Trigonal AlSiSe from first principles

AlSiSe was built from AlSiS (R-3m) by replacing S by Se.

How was it computed?
The geometry is from rev-vdW-DF2 (Quantum ESPRESSO, 40 Ry cutoff) under symmetry constraints. Single-point runs followed with the hybrid HSE06 (VASP) and TASK (VASP). Values from r2SCAN+rVV10 (VASP) follow a separate relaxation.

Computing times, on virtual CPUs of a shared Intel Xeon server
Method | k-points | One run
rev-vdW-DF2 (Quantum ESPRESSO) | 8×8×8 | 4.2 min on 2 CPUs
r2SCAN+rVV10 (VASP) | 8×8×8 | not given
TASK (VASP) | 8×8×8 | not given
HSE06 (VASP) | 4×4×4 | not given
HSEsol (VASP) | 4×4×4 | not given
RPA@r2SCAN (VASP) | n/a | not given
One run is the wall time to compute the 6-atom cell from scratch, at fixed geometry with those k-points, plus any analysis of its bands, orbitals and charges, which differs between methods. The RPA's time for a cell covers about twenty starts of its program, on the primitive cell and several k-meshes, which count as one run.

TASK is a meta-GGA for band gaps, whose exchange depends strongly on the kinetic energy density, with LDA correlation.

Where are the atoms?
{"space_group": "R-3m (No. 166, hexagonal axes)", "abc_angstrom": [3.821, 3.821, 33.72], "angles": [90, 90, 120], "sites": [["Al", "6c", 0, 0, 0.251], ["Si", "6c", 0, 0, 0.1787], ["Se", "6c", 0, 0, 0.3823]]}

Al has 3 Se at 2.48 and 1 Si at 2.44 Å.

What does the calculation predict?
Property | Method and value
Band gap (eV) | rev-vdW-DF2 gives 1.16, HSE06 gives 1.79, r2SCAN+rVV10 gives 1.38, TASK gives 1.92
Formation energy (eV/atom) | rev-vdW-DF2 gives −0.512, r2SCAN+rVV10 gives −0.573
Volume per atom (Å³) | rev-vdW-DF2 gives 23.68, r2SCAN+rVV10 gives 23.39
Bulk modulus (GPa) | rev-vdW-DF2 gives 36
Harmonic-mean electron mass (m_e) | r2SCAN+rVV10 gives 0.660, TASK gives 0.617
Harmonic-mean hole mass (m_e) | rev-vdW-DF2 gives 0.33, r2SCAN+rVV10 gives 0.41, TASK gives 0.49
Shear modulus (GPa) | rev-vdW-DF2 gives 22
Highest TO phonon at Γ (cm⁻¹) | rev-vdW-DF2 gives 488

In rev-vdW-DF2 the gap is indirect; the valence edge is mainly Se p and Si p.

What is known of its stability?
At 0 K, rev-vdW-DF2 finds no imaginary vibration at the zone centre. The RPA's numerical error is about 5 meV per atom in a crystal with a clear gap and 15 in one without, or at times three times that, so it doesn't resolve smaller differences. In RPA@r2SCAN (VASP), at the rev-vdW-DF2 geometry and so with some strain energy, this crystal's formation energy from the elements is −0.648 eV/atom.